Relaxed structures from a DFT study of Be on Hf's site in HfO2 (P42/nmc)

They can include metastable forms and reference structures, such as a clean host or a free molecule. Learned potentials proposed many of the starting structures, and made any amorphous part.

A periodic cell (BeHf19O40, charge +1, net moment 1 μB), relaxed in DD-RSH-CAM:
60
Lattice="3.5764 7.1528 -5.2019 3.5764 7.1528 5.2019 7.1528 -3.5764 -5.2019" pbc="T T T"
O 9.761 2.701 -8.078
O 7.979 4.447 -7.593
Hf 9.847 4.455 -6.668
Hf 6.292 4.42 -6.459
O 10.176 2.81 -5.505
O 6.176 6.244 -5.539
O 13.398 9.958 -5.474
O 6.318 2.692 -5.422
O 10.044 6.142 -5.378
O 8.095 4.466 -5.002
O 8.148 7.963 -4.904
O 11.833 8.011 -4.904
O 8.35 0.977 -4.837
Hf 11.55 9.891 -3.95
Hf 8.123 -0.819 -3.878
Hf 7.961 6.199 -3.88
Hf 4.39 6.282 -3.923
Hf 7.936 9.732 -3.888
Hf 4.535 2.737 -3.76
Hf 8.045 2.729 -3.842
Hf 11.48 6.468 -3.631
O 6.194 5.953 -3.004
O 9.898 2.61 -2.914
O 2.666 2.684 -2.891
O 6.305 -0.954 -2.809
O 6.288 2.835 -2.839
O 9.666 6.437 -2.751
O 9.72 9.711 -2.84
O 6.274 10.161 -2.837
O 4.599 7.863 -2.352
O 8.189 11.811 -2.384
O 4.549 0.946 -2.267
O 7.978 0.995 -2.302
O 4.402 4.438 -2.316
O 8.129 4.458 -2.344
O 7.657 7.97 -2.306
O 11.554 8.038 -2.222
Be 6.134 7.477 -1.641
Hf 6.305 11.838 -1.464
Hf 2.62 0.892 -1.397
Hf 6.25 4.467 -1.328
Hf 9.48 8.109 -1.338
Hf 6.294 0.801 -1.181
Hf 2.65 4.496 -1.25
Hf 9.821 4.619 -1.201
O 6.137 6.307 -0.461
O 5.845 8.796 -0.449
O 2.742 2.631 -0.259
O 6.425 2.622 -0.253
O 9.876 6.4 -0.187
O 7.779 11.482 0.179
O 0.889 0.952 0.274
O 4.582 4.355 0.26
O 8.023 4.581 0.266
O 8.158 8.158 0.341
O 4.988 8.347 0.413
Hf 4.576 6.129 1.188
Hf 8.109 6.384 1.293
O 6.303 6.518 2.213
O 4.361 8.211 2.852

A periodic cell (BeHf19O40), relaxed in DD-RSH-CAM:
60
Lattice="3.5764 7.1528 -5.2019 3.5764 7.1528 5.2019 7.1528 -3.5764 -5.2019" pbc="T T T"
O 9.884 2.884 -8.08
O 7.92 4.427 -7.586
Hf 6.163 4.478 -6.557
Hf 9.671 4.531 -6.484
O 9.878 2.694 -5.478
O 6.344 2.753 -5.542
O 6.227 6.224 -5.524
O 9.912 6.348 -5.519
O 13.488 9.78 -5.523
O 8.047 0.987 -5.013
O 4.42 4.371 -5.026
O 8.147 4.551 -4.951
O 11.823 8 -4.962
O 7.964 8.086 -4.9
O 4.652 8.026 -4.725
Hf 7.988 -0.776 -4.04
Hf 4.406 6.123 -4.022
Hf 4.422 2.607 -3.94
Hf 7.964 2.739 -3.945
Hf 11.534 6.335 -3.855
Hf 11.588 9.843 -3.926
Hf 7.936 9.856 -3.902
Hf 7.907 6.332 -3.834
O 6.166 10.008 -2.973
O 6.324 -1.194 -2.929
O 2.639 2.569 -2.929
O 6.221 2.737 -2.891
O 9.751 2.733 -2.911
O 6.123 6.072 -2.945
O 9.757 6.456 -2.936
O 9.746 9.729 -2.925
O 7.962 0.878 -2.38
O 4.37 4.444 -2.383
O 8.02 4.551 -2.352
O 11.652 8.102 -2.418
O 7.986 11.646 -2.4
O 4.465 0.807 -2.292
O 7.82 7.996 -2.18
Hf 2.633 0.911 -1.308
Hf 6.247 0.98 -1.315
Hf 9.748 4.377 -1.317
Hf 2.638 4.537 -1.329
Hf 6.205 4.643 -1.339
Hf 9.73 8.045 -1.341
Hf 6.213 11.349 -1.307
O 4.668 8.028 -1.134
Be 6.616 7.994 -1.052
O 10.074 6.193 -0.427
O 6.539 9.544 -0.363
O 2.684 2.749 -0.343
O 6.402 2.701 -0.294
O 6.53 6.443 -0.324
O 4.598 4.506 0.226
O 8.139 4.472 0.249
O 4.439 8.06 0.275
O 8.525 7.981 0.428
Hf 4.364 6.206 1.335
Hf 7.987 6.234 1.295
O 6.191 6.285 2.29
O 4.391 8.057 2.854

A periodic cell (BeHf19O40, charge -1, net moment 1 μB), relaxed in DD-RSH-CAM:
60
Lattice="3.5764 7.1528 -5.2019 3.5764 7.1528 5.2019 7.1528 -3.5764 -5.2019" pbc="T T T"
O 9.967 2.834 -8.078
O 8.075 4.384 -7.549
Hf 6.367 4.422 -6.533
Hf 9.978 4.528 -6.468
O 6.115 6.176 -5.554
O 9.74 2.654 -5.51
O 9.798 6.361 -5.478
O 13.39 9.823 -5.467
O 6.293 2.74 -5.436
O 11.709 8.046 -4.968
O 7.987 0.877 -4.947
O 8.087 4.523 -4.923
O 7.882 8.048 -4.853
Hf 8.099 2.678 -3.971
Hf 4.453 6.082 -4.043
Hf 8.099 -0.905 -3.869
Hf 11.581 6.266 -3.949
Hf 11.676 9.831 -3.855
Hf 8.091 9.875 -3.949
Hf 4.608 2.628 -3.767
Hf 8.024 6.279 -3.803
O 6.338 10.253 -3.091
O 6.176 5.935 -3.012
O 6.291 -1.052 -2.874
O 9.834 2.592 -2.865
O 9.839 6.463 -2.862
O 6.371 2.772 -2.809
O 9.805 9.73 -2.837
O 7.999 0.865 -2.353
O 11.688 8.131 -2.382
O 4.56 0.956 -2.251
O 4.401 4.353 -2.329
O 8.126 4.583 -2.29
O 8.169 11.718 -2.323
O 7.795 7.963 -2.176
O 4.792 8.321 -2.059
Hf 6.277 11.543 -1.417
Hf 2.709 0.863 -1.312
Hf 6.335 0.974 -1.252
Hf 9.845 4.424 -1.256
Hf 2.639 4.496 -1.294
Hf 6.251 4.645 -1.298
Be 6.301 7.943 -1.326
Hf 9.688 8.036 -1.294
O 5.967 9.49 -0.601
O 2.639 2.689 -0.394
O 6.204 6.506 -0.4
O 9.85 6.201 -0.282
O 6.247 2.695 -0.212
O 4.563 4.535 0.245
O 7.742 11.407 0.235
O 7.949 4.489 0.278
O 0.939 0.845 0.413
O 8.338 8.064 0.388
O 4.028 8.034 0.485
Hf 4.532 6.287 1.331
Hf 8.132 6.267 1.265
O 6.247 9.644 2.128
O 6.355 6.374 2.268
O 4.451 7.998 2.968

A periodic cell (BeHf19O40, charge -2), relaxed in DD-RSH-CAM:
60
Lattice="3.5764 7.1528 -5.2019 3.5764 7.1528 5.2019 7.1528 -3.5764 -5.2019" pbc="T T T"
O 9.916 2.696 -8.086
O 8.218 4.518 -7.628
Hf 6.412 4.492 -6.661
Hf 9.903 4.526 -6.432
O 6.502 2.716 -5.693
O 9.693 2.656 -5.563
O 6.168 6.162 -5.453
O 9.943 6.386 -5.52
O 13.43 9.899 -5.464
O 8.122 4.57 -4.995
O 7.942 7.948 -5.045
O 8.054 0.782 -4.929
O 11.727 8.14 -4.923
O 4.267 4.323 -4.846
O 4.695 8.057 -4.694
Hf 8.007 2.706 -4.039
Hf 4.492 6.163 -3.971
Hf 11.547 6.374 -3.962
Hf 8.133 9.728 -4.027
Hf 11.722 9.931 -3.92
Hf 4.303 2.584 -3.798
Hf 7.969 6.29 -3.839
Hf 8.246 -0.901 -3.694
O 6.221 2.447 -3.096
O 9.878 10.188 -3.075
O 9.751 2.762 -2.966
O 6.306 -0.804 -2.935
O 9.816 6.027 -2.923
O 6.191 6.087 -2.891
O 6.476 10.125 -2.877
O 2.518 2.631 -2.776
O 8.356 8.081 -2.621
O 4.382 0.905 -2.368
O 7.875 4.375 -2.381
O 11.539 8.089 -2.385
O 8.108 0.856 -2.279
O 4.414 4.325 -2.259
O 8.079 11.932 -2.132
O 4.6 8.269 -2.029
Hf 6.248 0.954 -1.468
Hf 9.681 4.386 -1.464
Hf 2.583 4.446 -1.292
Hf 2.637 0.863 -1.199
Hf 6.145 4.727 -1.194
Hf 9.78 7.971 -1.231
Hf 6.308 11.464 -1.22
Be 5.502 8.094 -0.682
O 6.12 2.678 -0.429
O 9.73 6.129 -0.357
O 6.112 6.565 -0.256
O 2.774 2.696 -0.228
O 6.099 9.606 -0.188
O 7.873 4.52 0.196
O 4.537 4.547 0.343
O 8.32 8.102 0.288
O 4.236 8.042 0.445
Hf 8.136 6.32 1.222
Hf 4.518 6.249 1.47
O 6.382 6.225 2.322
O 4.453 7.825 3.061

A periodic cell (BeHf19O40, charge +2), relaxed in DD-RSH-CAM:
60
Lattice="3.5764 7.1528 -5.2019 3.5764 7.1528 5.2019 7.1528 -3.5764 -5.2019" pbc="T T T"
O 9.872 2.832 -8.844
O 9.921 6.072 -7.878
O 10.572 3.307 -7.7
O 8.005 4.272 -7.54
Hf 6.145 4.479 -6.625
Hf 9.632 4.628 -6.207
O 6.103 6.222 -5.608
O 6.297 2.827 -5.385
O 9.695 2.686 -5.349
O 9.791 6.512 -5.27
O 11.91 8.049 -4.98
O 7.901 0.964 -4.908
O 8.091 4.642 -4.87
O 7.707 8.084 -4.695
Hf 4.73 6.141 -4.06
Hf 11.743 6.215 -3.963
Hf 7.929 9.976 -3.974
Hf 8.015 -0.765 -3.93
Hf 7.981 2.794 -3.943
Hf 11.355 9.8 -3.859
Hf 4.466 2.717 -3.819
Hf 8.183 6.422 -3.62
O 9.886 2.726 -2.89
O 6.314 6.035 -2.912
O 6.186 9.792 -2.884
O 2.684 2.748 -2.787
O 6.3 2.759 -2.761
O 9.631 9.703 -2.783
O 10.074 6.371 -2.695
O 7.977 11.56 -2.487
O 8.065 0.842 -2.388
O 4.468 4.481 -2.448
O 8.189 4.58 -2.31
O 11.728 8.389 -2.294
O 4.505 0.904 -2.175
O 8.03 7.762 -1.953
O 9.898 2.597 -1.471
Hf 9.981 4.69 -1.352
Hf 6.348 0.974 -1.334
Hf 2.768 4.568 -1.32
Hf 6.333 4.648 -1.322
Hf 6.268 11.154 -1.328
Hf 2.723 0.972 -1.187
Hf 9.887 8.139 -1.186
Be 7.084 7.916 -0.659
O 2.651 2.856 -0.239
O 6.375 6.487 -0.23
O 6.403 9.449 -0.178
O 6.224 2.619 -0.142
O 9.885 6.254 -0.118
O 4.587 4.596 0.116
O 7.876 11.571 0.125
O 8.022 4.421 0.224
O 4.189 8.104 0.214
O 0.936 0.907 0.295
O 8.316 8.024 0.498
Hf 4.653 6.37 1.185
Hf 8.15 6.135 1.346
O 6.335 6.114 2.282
O 4.599 8.023 2.786

A periodic cell (BeHf19O40), relaxed in HSE06:
60
Lattice="3.5764 7.1528 -5.2019 3.5764 7.1528 5.2019 7.1528 -3.5764 -5.2019" pbc="T T T"
O 9.841 2.596 -8.045
O 8.066 4.329 -7.512
Hf 6.343 4.482 -6.491
Hf 10.009 4.525 -6.468
O 6.17 6.263 -5.51
O 9.914 2.709 -5.444
O 6.241 2.773 -5.415
O 9.806 6.36 -5.415
O 13.367 9.965 -5.414
O 8.095 0.978 -4.898
O 4.167 4.405 -4.873
O 8.098 4.508 -4.919
O 11.831 7.995 -4.927
O 7.933 8.091 -4.881
Hf 7.998 -0.788 -3.938
Hf 8.104 2.765 -3.861
Hf 4.447 6.32 -3.896
Hf 7.972 6.308 -3.865
Hf 8.12 9.925 -3.946
Hf 11.633 9.869 -3.874
Hf 4.592 2.742 -3.763
Hf 11.485 6.325 -3.781
O 6.193 5.775 -3.029
O 6.271 9.858 -2.868
O 6.292 -1.025 -2.83
O 9.917 2.582 -2.849
O 6.353 2.677 -2.785
O 9.735 6.31 -2.773
O 9.788 9.639 -2.838
O 8.057 0.843 -2.33
O 4.541 0.885 -2.264
O 8.123 4.385 -2.267
O 4.659 7.782 -2.281
O 11.569 7.974 -2.283
O 8.138 11.541 -2.289
O 4.403 4.227 -2.173
O 7.755 7.771 -2.242
Be 6.207 7.701 -1.541
O 6.24 9.636 -1.441
Hf 2.7 0.947 -1.298
Hf 6.326 0.936 -1.27
Hf 2.588 4.56 -1.287
Hf 6.259 4.575 -1.259
Hf 9.56 8.097 -1.295
Hf 6.318 11.787 -1.316
Hf 9.843 4.566 -1.246
O 6.213 6.486 -0.413
O 6.315 2.649 -0.179
O 2.696 2.766 -0.247
O 9.858 6.32 -0.196
O 0.922 0.962 0.302
O 4.666 4.548 0.334
O 7.939 4.559 0.321
O 4.298 8.188 0.334
O 8.204 8.143 0.363
Hf 4.546 6.402 1.231
Hf 8.062 6.371 1.296
O 6.237 9.652 2.126
O 6.298 6.334 2.305
O 4.433 8.072 2.915

A periodic cell (BeHf19O40), relaxed in DD-RSH-CAM:
60
Lattice="3.5764 7.1528 -5.2019 3.5764 7.1528 5.2019 7.1528 -3.5764 -5.2019" pbc="T T T"
O 9.837 2.595 -8.049
O 8.063 4.333 -7.509
Hf 6.343 4.481 -6.488
Hf 10.008 4.526 -6.462
O 6.172 6.263 -5.513
O 9.913 2.709 -5.449
O 6.241 2.772 -5.421
O 9.807 6.362 -5.418
O 13.368 9.964 -5.418
O 8.101 0.977 -4.892
O 4.17 4.404 -4.873
O 8.095 4.507 -4.911
O 11.823 7.998 -4.923
O 7.932 8.091 -4.875
Hf 8.002 -0.789 -3.94
Hf 8.103 2.763 -3.858
Hf 4.445 6.319 -3.893
Hf 7.972 6.308 -3.862
Hf 8.121 9.925 -3.949
Hf 11.632 9.871 -3.875
Hf 4.59 2.74 -3.761
Hf 11.484 6.325 -3.777
O 6.193 5.779 -3.03
O 9.918 2.584 -2.852
O 6.273 9.868 -2.873
O 6.298 -1.022 -2.831
O 6.352 2.678 -2.789
O 9.734 6.31 -2.773
O 9.786 9.637 -2.842
O 4.542 0.888 -2.258
O 8.058 0.851 -2.326
O 8.122 4.385 -2.263
O 4.656 7.778 -2.277
O 11.569 7.972 -2.28
O 8.14 11.547 -2.289
O 4.403 4.232 -2.177
O 7.755 7.766 -2.237
Be 6.206 7.686 -1.55
O 6.24 9.643 -1.462
Hf 2.7 0.944 -1.297
Hf 6.328 0.937 -1.269
Hf 2.589 4.559 -1.288
Hf 6.258 4.574 -1.262
Hf 9.561 8.094 -1.293
Hf 6.32 11.789 -1.32
Hf 9.843 4.564 -1.244
O 6.207 6.481 -0.42
O 2.694 2.763 -0.256
O 6.312 2.651 -0.182
O 9.861 6.318 -0.198
O 0.919 0.96 0.308
O 4.663 4.547 0.332
O 7.941 4.561 0.324
O 4.284 8.185 0.345
O 8.219 8.138 0.373
Hf 4.546 6.398 1.229
Hf 8.069 6.367 1.301
O 6.237 9.655 2.123
O 6.299 6.341 2.297
O 4.434 8.078 2.922
